Relaxed structures: Ge2N2O

One point defect at a time was put into Ge2N2O: Ge vacancy; O interstitial. The perfect cell has 30 atoms. Its lattice was held, and the atoms relaxed.

A neutral Ge vacancy in Ge2N2O (Cmc21), 30-atom cell, spin-polarized, relaxed in PBE (GPAW):
29
Lattice="4.7297 2.9248 5.1928 -4.7297 2.9248 5.1928 0 -5.8495 5.1928" pbc="T T T"
O 0.024 -1.494 3.812
N -1.872 0.776 3.939
N 1.943 0.768 3.983
Ge -1.655 0.893 5.794
Ge 1.652 0.915 5.819
O 0.014 -4.345 6.199
O -0.008 1.454 6.26
N 2.964 2.075 6.466
N -1.978 -0.764 6.573
N 1.916 -0.773 6.567
N -2.79 2.159 6.59
Ge -1.662 -0.908 8.388
Ge 1.664 -0.886 8.392
Ge -3.14 2.025 8.407
O -0.004 -1.41 8.845
O -0.008 4.405 8.877
N 1.803 0.84 9.128
N -2.758 -2.179 9.184
N 2.814 -2.124 9.165
N -1.989 0.749 9.179
Ge -3.076 -2.026 11.011
Ge 3.098 -2.031 11.017
Ge -1.674 0.9 11.005
Ge 1.649 0.885 10.986
O -0.009 1.434 11.41
N -1.938 -0.767 11.779
N 1.959 -0.775 11.79
Ge -1.658 -0.891 13.604
Ge 1.639 -0.92 13.606

A neutral O interstitial in Ge2N2O (Cmc21), 30-atom cell, relaxed in PBE (GPAW):
31
Lattice="4.7297 2.9248 5.1928 -4.7297 2.9248 5.1928 0 -5.8495 5.1928" pbc="T T T"
Ge -1.451 -1.002 3.538
N 1.913 0.793 3.941
N -1.952 0.721 4.038
O 0.173 -1.377 4.203
Ge 1.523 0.912 5.738
Ge -1.728 0.911 5.866
O -0.047 -4.388 6.236
O -0.082 1.473 6.273
N 2.551 2.282 6.489
N -2.007 -0.758 6.636
N 1.917 -0.699 6.566
N -2.846 2.162 6.641
O 3.757 1.645 7.026
Ge -1.656 -0.929 8.448
Ge 1.632 -0.848 8.378
Ge -3.061 2.011 8.471
O 0.011 -1.451 8.847
O -0.027 4.423 8.888
N 2.801 -2.089 9.101
N -2.762 -2.218 9.22
N -1.879 0.765 9.188
N 1.95 0.759 9.266
Ge 3.035 -1.933 10.927
Ge -3.122 -2.029 11.031
Ge -1.698 0.925 11.023
Ge 1.573 0.913 11.073
O -0.061 1.455 11.527
N 1.902 -0.754 11.8
N -1.99 -0.749 11.778
Ge 1.644 -0.962 13.62
Ge -1.666 -0.871 13.596
